Relaxed structures: Ti2TaCo6Al3

Biaxial strain was applied to Ti2TaCo6Al3 in the (001) plane. Positive strain is tensile. Indices refer to the conventional cell of the ordered crystal (Pmm2). The atoms and the rest of the lattice relaxed, so that the only stress is the imposed one.

Ti2TaCo6Al3 (Pmm2), +0.5% biaxial strain in the (001) plane, spin-polarized, relaxed in PBEsol:
{"group": "Pmm2", "cell": {"a": 3.369, "b": 3.92, "c": 11.305}, "sites": [["Al", "1b", 0, 0.5, 0.1786], ["Al", "1b", 0, 0.5, 0.8344], ["Al", "1d", 0.5, 0.5, 0.6502], ["Co", "1b", 0, 0.5, 0.4988], ["Co", "1c", 0.5, 0, 0.1705], ["Co", "1c", 0.5, 0, 0.4948], ["Co", "1c", 0.5, 0, 0.8282], ["Co", "1d", 0.5, 0.5, 0.0049], ["Co", "1d", 0.5, 0.5, 0.3413], ["Ta", "1a", 0, 0, 0.0041], ["Ti", "1a", 0, 0, 0.3484], ["Ti", "1a", 0, 0, 0.6458]]}

Ti2TaCo6Al3 (Pmm2), +1% biaxial strain in the (001) plane, spin-polarized, relaxed in PBEsol:
{"group": "Pmm2", "cell": {"a": 3.386, "b": 3.939, "c": 11.237}, "sites": [["Al", "1b", 0, 0.5, 0.1786], ["Al", "1b", 0, 0.5, 0.8347], ["Al", "1d", 0.5, 0.5, 0.6498], ["Co", "1b", 0, 0.5, 0.4987], ["Co", "1c", 0.5, 0, 0.1706], ["Co", "1c", 0.5, 0, 0.4947], ["Co", "1c", 0.5, 0, 0.8275], ["Co", "1d", 0.5, 0.5, 0.0049], ["Co", "1d", 0.5, 0.5, 0.3415], ["Ta", "1a", 0, 0, 0.0043], ["Ti", "1a", 0, 0, 0.3483], ["Ti", "1a", 0, 0, 0.6464]]}

Ti2TaCo6Al3 (Pmm2), +1.5% biaxial strain in the (001) plane, spin-polarized, relaxed in PBEsol:
{"group": "Pmm2", "cell": {"a": 3.403, "b": 3.959, "c": 11.167}, "sites": [["Al", "1b", 0, 0.5, 0.1786], ["Al", "1b", 0, 0.5, 0.835], ["Al", "1d", 0.5, 0.5, 0.6493], ["Co", "1b", 0, 0.5, 0.4985], ["Co", "1c", 0.5, 0, 0.1707], ["Co", "1c", 0.5, 0, 0.4947], ["Co", "1c", 0.5, 0, 0.8267], ["Co", "1d", 0.5, 0.5, 0.0049], ["Co", "1d", 0.5, 0.5, 0.3417], ["Ta", "1a", 0, 0, 0.0044], ["Ti", "1a", 0, 0, 0.3483], ["Ti", "1a", 0, 0, 0.6472]]}

Ti2TaCo6Al3 (Pmm2), +1.5% biaxial strain in the (001) plane, other dimensions held, spin-polarized, relaxed in PBEsol:
{"group": "Pmm2", "cell": {"a": 3.403, "b": 3.959, "c": 11.368}, "sites": [["Al", "1b", 0, 0.5, 0.1786], ["Al", "1b", 0, 0.5, 0.835], ["Al", "1d", 0.5, 0.5, 0.6493], ["Co", "1b", 0, 0.5, 0.4985], ["Co", "1c", 0.5, 0, 0.1701], ["Co", "1c", 0.5, 0, 0.4947], ["Co", "1c", 0.5, 0, 0.8285], ["Co", "1d", 0.5, 0.5, 0.0052], ["Co", "1d", 0.5, 0.5, 0.3416], ["Ta", "1a", 0, 0, 0.0045], ["Ti", "1a", 0, 0, 0.3487], ["Ti", "1a", 0, 0, 0.6453]]}
